Relaxed structures: TiCuSb

Films of TiCuSb were cut with (001) or (100) faces. Each has the bulk's composition, and bare surfaces. Indices refer to the conventional cell of the ordered crystal (I4/mmm). The in-plane lattice was held at the bulk's, and all atoms relaxed.

The (001) surface of TiCuSb (I4/mmm), 13.4 Å film, relaxed in r2SCAN:
12
Lattice="3.9167 0 0 0 3.9167 0 0 0 23.9164" pbc="T T F"
Sb 0 0 6.439
Ti 1.958 1.958 6.741
Cu 1.958 0 8.605
Cu 0 1.958 8.605
Sb 0 0 10.468
Ti 1.958 1.958 10.693
Ti 0 0 13.223
Sb 1.958 1.958 13.448
Cu 1.958 0 15.312
Cu 0 1.958 15.312
Ti 0 0 17.175
Sb 1.958 1.958 17.477

The (001) surface of TiCuSb (I4/mmm), 13.4 Å film, relaxed in PBEsol:
12
Lattice="3.8826 0 0 0 3.8826 0 0 0 23.9164" pbc="T T F"
Sb 0 0 6.488
Ti 1.941 1.941 6.769
Cu 1.941 0 8.628
Cu 0 1.941 8.628
Sb 0 0 10.475
Ti 1.941 1.941 10.713
Ti 0 0 13.204
Sb 1.941 1.941 13.442
Cu 1.941 0 15.289
Cu 0 1.941 15.289
Ti 0 0 17.148
Sb 1.941 1.941 17.429

The (100) surface of TiCuSb (I4/mmm), 11.6 Å film, relaxed in r2SCAN:
36
Lattice="3.9167 0 0 0 13.4845 0 0 0 22.7045" pbc="T T F"
Sb 1.958 1.984 6.23
Sb 1.958 11.5 6.23
Cu 0 0 6.728
Ti 1.958 4.765 6.675
Cu 0 6.742 6.681
Ti 1.958 8.72 6.675
Cu 1.958 0 8.268
Ti 0 2.167 8.297
Ti 0 11.317 8.297
Sb 0 4.868 8.528
Sb 0 8.617 8.528
Cu 1.958 6.742 8.656
Cu 0 0 10.204
Sb 1.958 1.876 10.257
Sb 1.958 11.609 10.257
Ti 1.958 4.612 10.482
Cu 0 6.742 10.524
Ti 1.958 8.872 10.482
Cu 1.958 0 12.18
Ti 0 2.13 12.223
Ti 0 11.354 12.223
Sb 0 4.867 12.448
Sb 0 8.618 12.448
Cu 1.958 6.742 12.5
Cu 0 0 14.049
Sb 1.958 1.875 14.177
Sb 1.958 11.61 14.177
Ti 1.958 4.575 14.407
Cu 0 6.742 14.437
Ti 1.958 8.909 14.407
Cu 1.958 0 16.023
Ti 0 1.977 16.029
Cu 1.958 6.742 15.977
Ti 0 11.507 16.029
Sb 0 4.758 16.474
Sb 0 8.726 16.474

The (100) surface of TiCuSb (I4/mmm), 11.6 Å film, relaxed in PBEsol:
36
Lattice="3.8826 0 0 0 13.3731 0 0 0 22.7045" pbc="T T F"
Sb 1.941 1.924 6.267
Sb 1.941 11.449 6.267
Ti 1.941 4.677 6.72
Cu 0 6.687 6.705
Ti 1.941 8.696 6.72
Cu 0 0 6.757
Cu 1.941 0 8.312
Ti 0 2.151 8.338
Ti 0 11.223 8.338
Sb 0 4.831 8.552
Sb 0 8.542 8.552
Cu 1.941 6.687 8.669
Cu 0 0 10.227
Sb 1.941 1.853 10.27
Sb 1.941 11.52 10.27
Ti 1.941 4.563 10.485
Cu 0 6.687 10.524
Ti 1.941 8.81 10.485
Cu 1.941 0 12.18
Ti 0 2.123 12.22
Ti 0 11.25 12.22
Sb 0 4.834 12.434
Sb 0 8.539 12.434
Cu 1.941 6.687 12.477
Cu 0 0 14.036
Sb 1.941 1.855 14.152
Sb 1.941 11.518 14.152
Ti 1.941 4.536 14.366
Cu 0 6.687 14.393
Ti 1.941 8.837 14.366
Cu 1.941 6.687 15.948
Cu 1.941 0 16
Ti 0 2.009 15.985
Ti 0 11.364 15.985
Sb 0 4.762 16.438
Sb 0 8.611 16.438
